Relaxed structures: Ga2PAs

One point defect at a time was put into Ga2PAs: P vacancy (site 1 of 2); Ga vacancy (site 3 of 4); As vacancy (site 1 of 2). The perfect cell has 32 atoms. Its lattice was held, and the atoms relaxed.

Ga2PAs (Pmc21), relaxed in r2SCAN:
{"group": "Pmc2_1", "cell": {"a": 3.932, "b": 7.867, "c": 11.099}, "sites": [["As", "2a", 0, 0.2468, 0.3752], ["As", "2b", 0.5, 0.4997, 0.6251], ["Ga", "2a", 0, 0.0043, 0.004], ["Ga", "2a", 0, 0.4946, 0.9958], ["Ga", "2b", 0.5, 0.2431, 0.7524], ["Ga", "2b", 0.5, 0.2435, 0.2476], ["P", "2a", 0, 0.2458, 0.875], ["P", "2b", 0.5, 0.0001, 0.625]]}

Ga2PAs (Pmc21), relaxed in PBEsol:
{"group": "Pmc2_1", "cell": {"a": 3.925, "b": 7.855, "c": 11.071}, "sites": [["As", "2a", 0, 0.4996, 0.6251], ["As", "2b", 0.5, 0.2467, 0.3753], ["Ga", "2a", 0, 0.2428, 0.7525], ["Ga", "2a", 0, 0.2433, 0.2475], ["Ga", "2b", 0.5, 0.0045, 0.0042], ["Ga", "2b", 0.5, 0.4943, 0.9956], ["P", "2a", 0, 0.0002, 0.6249], ["P", "2b", 0.5, 0.2456, 0.8749]]}

A neutral P vacancy (site 1 of 2) in Ga2PAs (Pmc21), 32-atom cell, spin-polarized, relaxed in r2SCAN:
31
Lattice="7.8639 0 0 0 -7.8671 0 -3.9319 0 -11.0991" pbc="T T T"
Ga -3.888 -3.973 -11.032
Ga -0.044 -3.973 -11.032
P 0.03 -1.952 -9.73
P 3.902 -1.952 -9.73
As -0.142 -5.981 -9.576
As 4.074 -5.981 -9.576
Ga -1.966 -2.369 -8.602
Ga 1.966 -5.952 -8.379
Ga 1.966 -1.923 -8.292
Ga -1.966 -6.442 -7.742
P 1.966 -7.824 -6.968
As -1.966 -4.058 -6.882
As 1.966 -3.949 -6.933
Ga -0.1 -7.646 -5.79
Ga 4.032 -7.646 -5.79
Ga 0.013 -3.887 -5.473
Ga 3.919 -3.887 -5.473
As -0.052 -1.786 -4.253
As 3.984 -1.786 -4.253
P -0.008 -5.869 -4.17
P 3.94 -5.869 -4.17
Ga 1.966 -1.81 -2.854
Ga 1.966 -5.921 -2.818
Ga 5.898 -5.937 -2.798
Ga 5.898 -1.89 -2.737
P 1.966 -7.832 -1.401
P 5.898 -7.844 -1.354
As 1.966 -3.866 -1.446
As 5.898 -3.948 -1.347
Ga 0.019 -7.86 -0.024
Ga 3.913 -7.86 -0.024

A neutral P vacancy (site 1 of 2) in Ga2PAs (Pmc21), 32-atom cell, spin-polarized, relaxed in PBEsol:
31
Lattice="7.8508 0 0 0 -7.8545 0 -3.9254 0 -11.0712" pbc="T T T"
Ga -3.872 -3.966 -10.996
Ga -0.053 -3.966 -10.996
P 0.034 -1.943 -9.707
P 3.892 -1.943 -9.707
As -0.164 -5.972 -9.536
As 4.09 -5.972 -9.536
Ga -1.963 -2.363 -8.578
Ga 1.963 -5.947 -8.366
Ga 1.963 -1.92 -8.268
Ga -1.963 -6.473 -7.688
P 1.963 -7.811 -6.948
As -1.963 -4.073 -6.87
As 1.963 -3.95 -6.916
Ga -0.121 -7.626 -5.796
Ga 4.046 -7.626 -5.796
Ga 0.01 -3.878 -5.457
Ga 3.915 -3.878 -5.457
As -0.059 -1.769 -4.251
As 3.985 -1.769 -4.251
P -0.011 -5.862 -4.163
P 3.936 -5.862 -4.163
Ga 1.963 -1.798 -2.86
Ga 1.963 -5.914 -2.815
Ga 5.888 -5.93 -2.792
Ga 5.888 -1.889 -2.722
As 1.963 -3.854 -1.455
P 1.963 -7.818 -1.399
P 5.888 -7.829 -1.346
As 5.888 -3.948 -1.335
Ga 0.021 -7.842 -0.023
Ga 3.905 -7.842 -0.023

A neutral Ga vacancy (site 3 of 4) in Ga2PAs (Pmc21), 32-atom cell, relaxed in r2SCAN:
31
Lattice="7.8639 0 0 0 -7.8671 0 -3.9319 0 -11.0991" pbc="T T T"
Ga 0 -3.876 -11.058
Ga 3.932 -3.885 -11.067
As 0 -5.88 -9.669
As 3.932 -5.923 -9.72
P 0 -1.936 -9.696
P 3.932 -1.943 -9.7
Ga -1.969 -1.934 -8.317
Ga 1.969 -1.934 -8.317
Ga -1.995 -5.876 -8.232
Ga 1.995 -5.876 -8.232
P -1.964 -7.85 -6.951
P 1.964 -7.85 -6.951
As -2.065 -3.885 -6.803
As 2.065 -3.885 -6.803
Ga 0 -7.821 -5.599
Ga 3.932 -7.825 -5.619
Ga 0 -3.971 -5.486
As 3.932 -2.063 -4.352
P 3.932 -5.958 -4.203
P 0 -5.935 -4.152
As 0 -1.93 -4.156
Ga 2.003 -5.976 -2.839
Ga 5.861 -5.976 -2.839
Ga 2.028 -1.942 -2.814
Ga 5.836 -1.942 -2.814
As 1.972 -3.948 -1.41
As 5.892 -3.948 -1.41
P 1.986 -0.024 -1.398
P 5.878 -0.024 -1.398
Ga 0 -0.061 -0.058
Ga 3.932 -0.018 -0.019

A neutral Ga vacancy (site 3 of 4) in Ga2PAs (Pmc21), 32-atom cell, relaxed in PBEsol:
31
Lattice="7.8508 0 0 0 -7.8545 0 -3.9254 0 -11.0712" pbc="T T T"
Ga 0 -3.865 -11.02
Ga 3.925 -3.871 -11.037
As 3.925 -5.918 -9.701
P 3.925 -1.929 -9.675
As 0 -5.856 -9.609
P 0 -1.934 -9.648
Ga -1.973 -1.934 -8.278
Ga 1.973 -1.934 -8.278
Ga -2.009 -5.85 -8.184
Ga 2.009 -5.85 -8.184
P -1.97 -7.834 -6.92
P 1.97 -7.834 -6.92
As -2.156 -3.861 -6.72
As 2.156 -3.861 -6.72
Ga 0 -7.802 -5.587
Ga 3.925 -7.826 -5.562
Ga 0 -3.968 -5.516
As 3.925 -2.176 -4.432
P 3.925 -5.877 -4.245
As 0 -1.935 -4.158
P 0 -5.915 -4.147
Ga 2.014 -5.964 -2.852
Ga 5.837 -5.964 -2.852
Ga 2.046 -1.955 -2.832
Ga 5.805 -1.955 -2.832
As 1.971 -3.947 -1.41
As 5.88 -3.947 -1.41
P 1.999 -0.03 -1.416
P 5.852 -0.03 -1.416
Ga 0 -0.067 -0.089
Ga 3.925 -0.012 -0.002

A neutral As vacancy (site 1 of 2) in Ga2PAs (Pmc21), 32-atom cell, spin-polarized, relaxed in r2SCAN:
31
Lattice="7.8639 0 0 0 -7.8671 0 -3.9319 0 -11.0991" pbc="T T T"
As 0.058 -5.758 -9.809
As 3.874 -5.758 -9.809
P 0.013 -1.879 -9.722
P 3.918 -1.879 -9.722
Ga -1.966 -5.839 -8.409
Ga -1.966 -1.893 -8.374
Ga 1.966 -5.932 -8.289
Ga 1.966 -1.898 -8.343
P -1.966 -7.804 -7.002
As -1.966 -3.899 -6.945
As 1.966 -3.918 -6.898
P 1.966 -0.015 -6.896
Ga -0.045 -0.04 -5.575
Ga 3.977 -0.04 -5.575
Ga -0.02 -3.937 -5.477
Ga 3.952 -3.937 -5.477
P 0.02 -5.95 -4.169
P 3.912 -5.95 -4.169
As -0.138 -1.994 -4.021
As 4.07 -1.994 -4.021
Ga 5.898 -6.429 -3.045
Ga 1.966 -1.919 -2.817
Ga 1.966 -5.967 -2.746
Ga 5.898 -2.388 -2.191
As 1.966 -3.902 -1.414
P 1.966 -0.018 -1.377
P 5.898 -0.109 -1.32
Ga 4.091 -3.697 -0.187
Ga 7.705 -3.697 -0.187
Ga 0.013 -7.815 -0.007
Ga 3.919 -7.815 -0.007

A neutral As vacancy (site 1 of 2) in Ga2PAs (Pmc21), 32-atom cell, spin-polarized, relaxed in PBEsol:
31
Lattice="7.8508 0 0 0 -7.8545 0 -3.9254 0 -11.0712" pbc="T T T"
As 0.066 -5.734 -9.793
As 3.86 -5.734 -9.793
P 0.016 -1.875 -9.701
P 3.909 -1.875 -9.701
Ga -1.963 -5.823 -8.4
Ga -1.963 -1.89 -8.357
Ga 1.963 -5.928 -8.261
Ga 1.963 -1.895 -8.322
P -1.963 -7.785 -6.997
As -1.963 -3.892 -6.928
As 1.963 -3.91 -6.877
P 1.963 -0.021 -6.872
Ga -0.053 -0.042 -5.56
Ga 3.978 -0.042 -5.56
Ga -0.021 -3.927 -5.456
Ga 3.947 -3.927 -5.456
P 0.025 -5.941 -4.162
P 3.901 -5.941 -4.162
As -0.158 -1.988 -3.995
As 4.084 -1.988 -3.995
Ga 5.888 -6.436 -3.044
Ga 1.963 -1.918 -2.816
Ga 1.963 -5.962 -2.737
Ga 5.888 -2.413 -2.15
As 1.963 -3.897 -1.406
P 1.963 -0.024 -1.372
P 5.888 -0.127 -1.314
Ga 4.112 -3.679 -0.206
Ga 7.665 -3.679 -0.206
Ga 0.012 -7.797 -0.007
Ga 3.913 -7.797 -0.007
